Relaxed structures: Ga2AlP2As

In Ga2AlP2As, every As atom was replaced by N or Sb. Each began in the structure of Ga2AlP2As, and the atoms and the lattice relaxed within its symmetry.

Ga2AlP2As (Cm), relaxed in r2SCAN (VASP):
{"group": "Cm", "cell": {"a": 12.962, "b": 3.912, "c": 5.524, "beta": 115.21}, "sites": [["Al", "2a", 0.3377, 0, 0.3439], ["As", "2a", 0.1669, 0, 0.9176], ["Ga", "2a", 0.1664, 0.5, 0.655], ["Ga", "2a", 0.4959, 0.5, 0.0012], ["P", "2a", 0.3341, 0.5, 0.5835], ["P", "2a", 0.4992, 0, 0.2488]]}

Ga2AlP2As (Cm), relaxed in LDA (GPAW):
{"group": "Cm", "cell": {"a": 12.895, "b": 3.893, "c": 5.494, "beta": 115.16}, "sites": [["Al", "2a", 0.1624, 0.5, 0.656], ["As", "2a", 0.3329, 0.5, 0.0816], ["Ga", "2a", 0.0039, 0, 0.9992], ["Ga", "2a", 0.3337, 0, 0.3443], ["P", "2a", 0.0011, 0.5, 0.7513], ["P", "2a", 0.166, 0, 0.4176]]}

Ga2AlP2N (Cm), relaxed in r2SCAN (VASP):
{"group": "Cm", "cell": {"a": 12.034, "b": 3.638, "c": 5.079, "beta": 114.7}, "sites": [["Al", "2a", 0.31, 0, 0.3416], ["Ga", "2a", 0.0206, 0, 0.047], ["Ga", "2a", 0.1675, 0.5, 0.6192], ["N", "2a", 0.169, 0, 0.4139], ["P", "2a", 0.0021, 0.5, 0.7479], ["P", "2a", 0.3309, 0.5, 0.0804]]}

Ga2AlP2N (Cm), relaxed in LDA (GPAW):
{"group": "Cm", "cell": {"a": 12.0, "b": 3.616, "c": 5.06, "beta": 114.67}, "sites": [["Al", "2a", 0.3097, 0, 0.3418], ["Ga", "2a", 0.0206, 0, 0.0475], ["Ga", "2a", 0.1678, 0.5, 0.6179], ["N", "2a", 0.1696, 0, 0.4164], ["P", "2a", 0.0016, 0.5, 0.7454], ["P", "2a", 0.3308, 0.5, 0.081]]}

Ga2AlP2Sb (Cm), relaxed in r2SCAN (VASP):
{"group": "Cm", "cell": {"a": 13.311, "b": 4.018, "c": 5.678, "beta": 115.13}, "sites": [["Al", "2a", 0.3469, 0, 0.3664], ["Ga", "2a", 0.1659, 0.5, 0.6294], ["Ga", "2a", 0.4873, 0.5, 0.004], ["P", "2a", 0.336, 0.5, 0.5857], ["P", "2a", 0.4972, 0, 0.2467], ["Sb", "2a", 0.1668, 0, 0.9178]]}

Ga2AlP2Sb (Cm), relaxed in LDA (GPAW):
{"group": "Cm", "cell": {"a": 13.203, "b": 3.989, "c": 5.629, "beta": 115.06}, "sites": [["Al", "2a", 0.1535, 0.5, 0.6346], ["Ga", "2a", 0.012, 0, 0.9965], ["Ga", "2a", 0.3341, 0, 0.3681], ["P", "2a", 0.0029, 0.5, 0.7535], ["P", "2a", 0.1642, 0, 0.4156], ["Sb", "2a", 0.3331, 0.5, 0.0816]]}

Ga2AlP2Sb (Cm), held on the lattice of Ga2AlP2As, relaxed in r2SCAN (VASP):
{"group": "Cm", "cell": {"a": 12.962, "b": 3.912, "c": 5.525, "beta": 115.21}, "sites": [["Al", "2a", 0.3475, 0, 0.3679], ["Ga", "2a", 0.166, 0.5, 0.6278], ["Ga", "2a", 0.4867, 0.5, 0.0043], ["P", "2a", 0.3359, 0.5, 0.5851], ["P", "2a", 0.4971, 0, 0.2455], ["Sb", "2a", 0.1667, 0, 0.9193]]}

Ga2AlP2Sb (Cm), held on the lattice of Ga2AlP2As, relaxed in LDA (GPAW):
{"group": "Cm", "cell": {"a": 12.895, "b": 3.893, "c": 5.494, "beta": 115.16}, "sites": [["Al", "2a", 0.3469, 0, 0.3665], ["Ga", "2a", 0.1659, 0.5, 0.631], ["Ga", "2a", 0.4876, 0.5, 0.0036], ["P", "2a", 0.3357, 0.5, 0.5832], ["P", "2a", 0.4969, 0, 0.2454], ["Sb", "2a", 0.167, 0, 0.9202]]}
